Crystal record: La2PbTiO6 (P4/mmm)

La2PbTiO6 was built from La2PbSnO6 (P4/mmm; itself made from LaAlO3 by substitution) by replacing Sn by Ti.

VASP relaxed the cell in r2SCAN, with PBE PAW potentials (O, Ti_sv, La, Pb_d), a 520 eV cutoff, Gaussian smearing of 0.1 eV. A copy was also relaxed with the machine-learned potential MACE-MPA-0.

Computing times, on virtual CPUs of a shared server
Method | k-points | One run
r2SCAN (VASP) | 7×7×4 | 3.2 min on 2 CPUs
r2SCAN+rVV10 (VASP) | 7×7×4 | 6.7 min on 1 CPU
MACE-MPA-0 | n/a | under 1 s on 1 CPU
One run is the wall time to compute the 10-atom cell from scratch, at fixed geometry with those k-points, plus any analysis of its bands, orbitals and charges, which differs between methods.

A machine-learned potential finds that this structure, once disturbed, distorts and gains at least 485 meV per atom. The density of states is a broadened average over interpolated bands, and can be 20% or more from the value at the Fermi level itself. The orbitals' densities at the program's own Fermi level add up to more than the r2SCAN density of states. Two such values in three are over 10% too low, and some by half. In a related crystal, the density of states at E_F still moved on a denser k-mesh.

{"space_group": "P4/mmm (No. 123)", "abc_angstrom": [4.176, 4.176, 8.268], "angles": [90, 90, 90], "sites": [["O", "2f", 0, 0.5, 0], ["O", "2g", 0, 0, 0.274], ["O", "2e", 0, 0.5, 0.5], ["Ti", "1b", 0, 0, 0.5], ["La", "2h", 0.5, 0.5, 0.277], ["Pb", "1a", 0, 0, 0]]}

At 0 K, MACE-MPA-0 finds it unstable, with imaginary vibration at the zone centre (down to 246i cm⁻¹).

Property | r2SCAN | MACE-MPA-0
Formation energy (eV/atom) | −2.609 | −2.496
Volume per atom (Å³) | 14.42 | 14.74
Density of states at E_F (states/eV per atom) | 0.47 | n/a

It has no band gap in r2SCAN, and the states at the Fermi level are mainly La f and Ti d.